Relaxed structures: Ga5AlAs3Sb3

In Ga5AlAs3Sb3, one As atom in 9 (site 3 of 3) was replaced by Se or Te. All runs used one cell of 36 atoms, in which the atoms and the lattice relaxed.

Se substituting for As (site 3 of 3) in Ga5AlAs3Sb3 (Cm), 1 in 9, relaxed in r2SCAN:
36
Lattice="6.9459 -6.3126 -0.0034 6.9459 6.3126 -0.0034 -5.0568 0 10.6933" pbc="T T T"
Sb 6.28 -4.194 1.317
Sb 6.285 0 1.329
Sb 6.28 4.194 1.317
Al 10.654 -2.104 1.938
Al 3.707 0 1.936
Al 10.654 2.104 1.938
As 3.15 -2.104 3.179
As 10.104 0 3.174
As 3.15 2.104 3.179
Ga 0.721 -2.1 3.569
Ga 7.677 0 3.565
Ga 0.721 2.1 3.569
Sb 6.932 -2.1 4.943
Sb 6.932 2.1 4.943
Sb -0.008 0 4.953
Ga 4.304 -2.109 5.386
Ga 11.254 0 5.376
Ga 4.304 2.109 5.386
As 3.782 -4.214 6.667
As 3.77 0 6.652
As 3.782 4.214 6.667
Ga 1.362 -4.106 7.187
Ga 1.343 0 7.218
Ga 1.362 4.106 7.187
As 0.651 -2.078 8.415
Se 7.589 0 8.394
As 0.651 2.078 8.415
Ga -1.807 -2.104 8.754
Ga 5.036 0 8.78
Ga -1.807 2.104 8.754
Sb 4.444 -2.122 10.204
Sb -2.49 0 10.187
Sb 4.444 2.122 10.204
Ga 1.82 -2.092 10.563
Ga 8.801 0 10.612
Ga 1.82 2.092 10.563

Se substituting for As (site 3 of 3) in Ga5AlAs3Sb3 (Cm), 1 in 9, relaxed in PBEsol:
36
Lattice="6.9282 -6.2938 -0.0037 6.9282 6.2938 -0.0037 -5.0444 0 10.6657" pbc="T T T"
Sb 6.264 -4.18 1.312
Sb 6.268 0 1.324
Sb 6.264 4.18 1.312
Al 10.626 -2.099 1.934
Al 3.695 0 1.932
Al 10.626 2.099 1.934
As 3.14 -2.097 3.175
As 10.077 0 3.169
As 3.14 2.097 3.175
Ga 0.717 -2.093 3.559
Ga 7.654 0 3.553
Ga 0.717 2.093 3.559
Sb 6.908 -2.093 4.929
Sb -0.011 0 4.943
Sb 6.908 2.093 4.929
Ga 4.29 -2.104 5.375
Ga 11.227 0 5.363
Ga 4.29 2.104 5.375
As 3.764 0 6.635
As 3.772 -4.204 6.65
As 3.772 4.204 6.65
Ga 1.356 -4.1 7.167
Ga 1.344 0 7.199
Ga 1.356 4.1 7.167
As 0.649 -2.072 8.391
Se 7.57 0 8.367
As 0.649 2.072 8.391
Ga -1.801 -2.098 8.731
Ga -1.801 2.098 8.731
Ga 5.032 0 8.757
Sb 4.435 -2.117 10.177
Sb -2.482 0 10.16
Sb 4.435 2.117 10.177
Ga 1.817 -2.085 10.533
Ga 1.817 2.085 10.533
Ga 8.778 0 10.581

Te substituting for As (site 3 of 3) in Ga5AlAs3Sb3 (Cm), 1 in 9, relaxed in r2SCAN:
36
Lattice="6.9732 -6.3415 -0.0091 6.9732 6.3415 -0.0091 -5.0854 0 10.7312" pbc="T T T"
Ga 0.036 0 0.045
Sb 6.295 -4.202 1.342
Sb 6.323 0 1.328
Sb 6.295 4.202 1.342
Al 10.689 -2.111 1.944
Al 3.747 0 1.948
Al 10.689 2.111 1.944
As 3.169 -2.111 3.184
As 10.143 0 3.176
As 3.169 2.111 3.184
Ga 0.731 -2.109 3.579
Ga 7.719 0 3.569
Ga 0.731 2.109 3.579
Sb 6.961 -2.116 4.929
Sb 6.961 2.116 4.929
Sb -0.023 0 4.955
Ga 4.33 -2.11 5.397
Ga 11.293 0 5.385
Ga 4.33 2.11 5.397
As 3.741 0 6.649
As 3.815 -4.217 6.665
As 3.815 4.217 6.665
Ga 1.399 -4.036 7.147
Ga 1.399 4.036 7.147
Ga 1.315 0 7.228
As 0.639 -2.072 8.443
Te 7.606 0 8.415
As 0.639 2.072 8.443
Ga -1.829 -2.121 8.781
Ga 4.908 0 8.821
Ga -1.829 2.121 8.781
Sb 4.426 -2.147 10.246
Sb -2.471 0 10.23
Sb 4.426 2.147 10.246
Ga 1.803 -2.113 10.602
Ga 1.803 2.113 10.602

Te substituting for As (site 3 of 3) in Ga5AlAs3Sb3 (Cm), 1 in 9, relaxed in PBEsol:
36
Lattice="6.957 -6.319 -0.0103 6.957 6.319 -0.0103 -5.0755 0 10.7044" pbc="T T T"
Ga 0.038 0 0.042
Sb 6.279 -4.186 1.337
Sb 6.308 0 1.323
Sb 6.279 4.186 1.337
Al 10.664 -2.104 1.938
Al 3.737 0 1.943
Al 10.664 2.104 1.938
As 3.158 -2.103 3.179
As 10.117 0 3.17
As 3.158 2.103 3.179
Ga 0.726 -2.101 3.57
Ga 7.697 0 3.557
Ga 0.726 2.101 3.57
Sb 6.939 -2.107 4.915
Sb -0.026 0 4.943
Sb 6.939 2.107 4.915
Ga 4.319 -2.104 5.382
Ga 11.269 0 5.369
Ga 4.319 2.104 5.382
As 3.807 -4.205 6.647
As 3.733 0 6.629
As 3.807 4.205 6.647
Ga 1.394 -4.026 7.128
Ga 1.394 4.026 7.128
Ga 1.314 0 7.208
As 0.635 -2.065 8.42
Te 7.585 0 8.391
As 0.635 2.065 8.42
Ga -1.824 -2.114 8.758
Ga 4.9 0 8.797
Ga -1.824 2.114 8.758
Sb 4.417 -2.141 10.22
Sb -2.463 0 10.203
Sb 4.417 2.141 10.22
Ga 1.8 -2.104 10.573
Ga 1.8 2.104 10.573
